Relaxed structures: GaAlAs2

In GaAlAs2, one Al atom in 9 (site 3 of 3) was replaced by Be or Zn. All runs used one cell of 36 atoms, in which the atoms and the lattice relaxed.

Be substituting for Al (site 3 of 3) in GaAlAs2 (P3m1), 1 in 9, relaxed in r2SCAN (VASP):
{"group": "P31m", "cell": {"a": 6.884, "c": 19.709}, "sites": [["Al", "1a", 0, 0, 0.4994], ["Al", "2b", "1/3", "2/3", 0.1696], ["Al", "2b", "1/3", "2/3", 0.498], ["Al", "3c", 0, 0.6689, 0.3299], ["As", "1a", 0, 0, 0.0505], ["As", "1a", 0, 0, 0.3756], ["As", "1a", 0, 0, 0.7084], ["As", "2b", "1/3", "2/3", 0.0439], ["As", "2b", "1/3", "2/3", 0.3734], ["As", "2b", "1/3", "2/3", 0.7094], ["As", "3c", 0, 0.6658, 0.5414], ["As", "3c", 0, 0.6678, 0.8769], ["As", "3c", 0, 0.6858, 0.2059], ["Be", "1a", 0, 0, 0.1667], ["Ga", "1a", 0, 0, 0.833], ["Ga", "2b", "1/3", "2/3", 0.8342], ["Ga", "3c", 0, 0.6658, 0.6658], ["Ga", "3c", 0, 0.6724, 0.002]]}

Be substituting for Al (site 3 of 3) in GaAlAs2 (P3m1), 1 in 9, relaxed in PBEsol (GPAW):
{"group": "P31m", "cell": {"a": 6.899, "c": 19.748}, "sites": [["Al", "1a", 0, 0, 0.4993], ["Al", "2b", "1/3", "2/3", 0.1704], ["Al", "2b", "1/3", "2/3", 0.4973], ["Al", "3c", 0, 0.6693, 0.3294], ["As", "1a", 0, 0, 0.0518], ["As", "1a", 0, 0, 0.3754], ["As", "1a", 0, 0, 0.7082], ["As", "2b", "1/3", "2/3", 0.0446], ["As", "2b", "1/3", "2/3", 0.3727], ["As", "2b", "1/3", "2/3", 0.7094], ["As", "3c", 0, 0.6655, 0.5409], ["As", "3c", 0, 0.668, 0.8774], ["As", "3c", 0, 0.6882, 0.2054], ["Be", "1a", 0, 0, 0.167], ["Ga", "1a", 0, 0, 0.8329], ["Ga", "2b", "1/3", "2/3", 0.8345], ["Ga", "3c", 0, 0.6656, 0.6655], ["Ga", "3c", 0, 0.6729, 0.0026]]}
